Computed properties of Sr2MgZn (R3m)

The starting structure is a calculated one from the Alexandria database (agm003182952).

We optimised the atoms and lattice with plane-wave r2SCAN in our DFT code, keeping the symmetry. For comparison we relaxed it with the hybrid HSE06 (our DFT code).

Computing times, on virtual CPUs of a shared AMD EPYC server
Method | k-points | One run
r2SCAN (our DFT code) | 9×9×9 | 68 s on 1 CPU
r2SCAN+SOC (our DFT code) | 9×9×9 | 82 s on 2 CPUs
MS-B86bl (VASP) | 9×9×9 | not given
HSE06 (our DFT code) | 7×7×7 | 54 s on 4 CPUs
One run is the wall time to compute the 4-atom cell from scratch, at fixed geometry with those k-points, plus any analysis of its bands, orbitals and charges, which differs between methods.

The plasma energy is the unscreened one, from the bands' slopes on the Fermi surface, which was sampled on a fine grid of its own, and not on the k-mesh. It is not the plasmon's energy, which is shifted by transitions between bands. Among metals that have been measured, Drude fits to optical data mostly come within 10% of such values for simple and noble metals. They are up to about 40% lower for transition metals and their compounds, and lower still for strongly correlated ones. The mean over directions is a root mean square. The resistivity is only the part that phonons cause in a perfect, ordered crystal, by the Boltzmann equation with harmonic phonons and no thermal expansion. In tests, half of 74 compounds measured 1.1 to 2 times r2SCAN's value, or 1.2 to 2.1 times PBEsol's, in part from their defects. A quarter measured more, carbides often several times as much, and a few about a third less than was computed. The mean over directions is the inverse of the mean conductivity, and is near a polycrystal's value. HSE06 tends to make a metal's bands too wide and its moments too large, so a GGA is often nearer to measurement.

Property | r2SCAN | HSE06
Formation energy (eV/atom) | −0.060 | −0.042
Volume per atom (Å³) | 38.69 | 39.46
Resistivity from phonons at 300 K (mean over directions), in μΩ cm | 34.6 | n/a
Drude plasma energy (mean over directions), in eV | 4.31 | n/a

It has no band gap in r2SCAN. It has none in HSE06 either. PBEsol in our DFT code disagrees on the resistivity from phonons at 300 K (mean over directions), giving 53.3 μΩ cm. LDA in the program VASP disagrees on the volume per atom, giving 34.63 Å³. Local-orbital PBEsol in the program CP2K has no result, as it failed a test of convergence.

At 0 K, r2SCAN finds no imaginary vibration in a supercell of 256 atoms.

The crystal is trigonal (R3m). Its primitive cell in fractional coordinates:
a, b, c = 4.727, 4.727, 8.449 Å; α, β, γ = 106.25°, 90°, 60°
Mg 0.5754 0.8492 0.2738
Zn 0.2415 0.517 0.2754
Sr 0.9996 0.0008 0.0013
Sr 0.8173 0.3654 0.5481